Relaxed structures: BP

In strained BP, one P atom in 16 was replaced by Ge, As or Sn. All runs used one cell of 32 atoms, in which the atoms and the lattice normal to the strained plane relaxed.

BP (Imm2), under -1.2% of biaxial strain in the (110) plane, relaxed in PBE (GPAW):
{"group": "Imm2", "cell": {"a": 3.159, "b": 3.234, "c": 4.467}, "sites": [["B", "2a", 0, 0, 0.0011], ["P", "2b", 0, 0.5, 0.2489]]}

Ge substituting for P in BP (Imm2), under -1.2% of biaxial strain in the (110) plane, 1 in 16, relaxed in PBEsol (VASP):
{"group": "Fmm2", "cell": {"a": 12.634, "b": 12.891, "c": 8.934}, "sites": [["B", "8c", 0, 0.1239, 0.6244], ["B", "8c", 0, 0.1308, 0.1295], ["B", "8d", 0.124, 0, 0.3742], ["B", "8d", 0.1306, 0, 0.8686], ["B", "16e", 0.1254, 0.2495, 0.8754], ["B", "16e", 0.2495, 0.1255, 0.1235], ["Ge", "4a", 0, 0, 0.0014], ["P", "4a", 0, 0, 0.5008], ["P", "8b", 0.25, 0.25, 0.0006], ["P", "8c", 0, 0.2489, 0.5016], ["P", "8d", 0.2493, 0, 0.4997], ["P", "16e", 0.125, 0.1258, 0.2513], ["P", "16e", 0.1257, 0.1249, 0.7499]]}

As substituting for P in BP (Imm2), under -1.2% of biaxial strain in the (110) plane, 1 in 16, relaxed in PBEsol (VASP):
{"group": "Fmm2", "cell": {"a": 12.634, "b": 12.89, "c": 8.934}, "sites": [["As", "4a", 0, 0, 0.0009], ["B", "8c", 0, 0.1242, 0.6245], ["B", "8c", 0, 0.13, 0.1294], ["B", "8d", 0.1242, 0, 0.3744], ["B", "8d", 0.1298, 0, 0.8696], ["B", "16e", 0.1254, 0.2496, 0.8753], ["B", "16e", 0.2496, 0.1254, 0.1237], ["P", "4a", 0, 0, 0.5005], ["P", "8b", 0.25, 0.25, 0.0006], ["P", "8c", 0, 0.2488, 0.5009], ["P", "8d", 0.2489, 0, 0.5], ["P", "16e", 0.1254, 0.1259, 0.2517], ["P", "16e", 0.1258, 0.1253, 0.7493]]}

Sn substituting for P in BP (Imm2), under -1.2% of biaxial strain in the (110) plane, 1 in 16, relaxed in PBEsol (VASP):
{"group": "Fmm2", "cell": {"a": 12.634, "b": 12.995, "c": 8.934}, "sites": [["B", "8c", 0, 0.1227, 0.624], ["B", "8c", 0, 0.139, 0.1369], ["B", "8d", 0.1229, 0, 0.374], ["B", "8d", 0.1385, 0, 0.8601], ["B", "16e", 0.126, 0.2489, 0.8764], ["B", "16e", 0.249, 0.1261, 0.1222], ["P", "4a", 0, 0, 0.501], ["P", "8b", 0.25, 0.25, 0.0009], ["P", "8c", 0, 0.2468, 0.5021], ["P", "8d", 0.2477, 0, 0.4994], ["P", "16e", 0.1257, 0.127, 0.2532], ["P", "16e", 0.1267, 0.1255, 0.7484], ["Sn", "4a", 0, 0, 0.0025]]}

Sn substituting for P in BP (Imm2), under -1.2% of biaxial strain in the (110) plane, 1 in 16, relaxed in PBE (GPAW):
{"group": "Fmm2", "cell": {"a": 12.634, "b": 13.105, "c": 8.934}, "sites": [["B", "8c", 0, 0.1226, 0.6238], ["B", "8c", 0, 0.1392, 0.1366], ["B", "8d", 0.1228, 0, 0.3739], ["B", "8d", 0.1385, 0, 0.8598], ["B", "16e", 0.126, 0.2489, 0.8763], ["B", "16e", 0.249, 0.1261, 0.1221], ["P", "4a", 0, 0, 0.5012], ["P", "8b", 0.25, 0.25, 0.0012], ["P", "8c", 0, 0.2468, 0.5023], ["P", "8d", 0.2478, 0, 0.4995], ["P", "16e", 0.1257, 0.127, 0.2534], ["P", "16e", 0.1266, 0.1253, 0.7486], ["Sn", "4a", 0, 0, 0.0032]]}
